Relaxed structures: CuO

The amount of Bi in a sheet of CuO was varied, by putting it in place of one Cu atom in cells of 36, 16 and 8 atoms. In each cell the atoms and the in-plane lattice relaxed.

Bi substituting for Cu in a sheet of CuO, 5.56% Bi, relaxed in PBEsol (VASP):
36
Lattice="11.4737 0 0 0 11.4737 0 0 0 15.3038" pbc="T T F"
Bi 2.868 2.868 6.335
Cu 6.721 2.868 7.425
Cu 10.489 2.868 7.425
Cu 2.868 6.721 7.425
Cu 2.868 10.489 7.425
O 2.868 0.97 7.465
O 0.97 2.868 7.465
O 4.767 2.868 7.465
O 2.868 4.767 7.465
Cu 6.702 6.702 7.535
Cu 10.508 6.702 7.535
Cu 6.702 10.508 7.535
Cu 10.508 10.508 7.535
O 6.701 0.948 7.671
O 10.509 0.948 7.671
O 6.701 4.789 7.671
O 10.509 4.789 7.671
O 0.948 6.701 7.671
O 4.789 6.701 7.671
O 0.948 10.509 7.671
O 4.789 10.509 7.671
Cu 0.956 0.956 7.818
Cu 4.781 0.956 7.818
O 8.605 2.868 7.779
Cu 0.956 4.781 7.818
Cu 4.781 4.781 7.818
O 8.605 6.696 7.822
O 2.868 8.605 7.779
O 6.696 8.605 7.822
O 10.514 8.605 7.822
O 8.605 10.514 7.822
Cu 8.605 0.955 7.967
Cu 8.605 4.781 7.967
Cu 0.955 8.605 7.967
Cu 4.781 8.605 7.967
Cu 8.605 8.605 8.081

Bi substituting for Cu in a sheet of CuO, 12.5% Bi, relaxed in PBEsol (VASP):
16
Lattice="7.6881 0 0 0 7.6881 0 0 0 15.3038" pbc="T T F"
Bi 2.883 2.883 6.51
Cu 6.727 2.883 7.49
Cu 2.883 6.727 7.49
O 2.883 0.981 7.628
O 0.981 2.883 7.628
O 4.785 2.883 7.628
O 2.883 4.785 7.628
Cu 6.727 6.727 7.625
O 6.727 0.953 7.762
O 6.727 4.813 7.762
O 0.953 6.727 7.762
O 4.813 6.727 7.762
Cu 0.957 0.957 7.939
Cu 4.809 0.957 7.939
Cu 0.957 4.809 7.939
Cu 4.809 4.809 7.939

Bi substituting for Cu in a sheet of CuO, 25% Bi, relaxed in PBEsol (VASP):
8
Lattice="3.8828 3.8828 0 -3.8828 3.8828 0 0 0 15.3038" pbc="T T F"
Bi 2.912 2.912 6.662
Cu -0.971 2.912 7.555
O 0.997 2.912 7.744
O 2.912 4.827 7.744
O -0.971 4.88 7.744
O 0.944 6.795 7.744
Cu 0.971 0.971 8.01
Cu 0.971 4.853 8.01
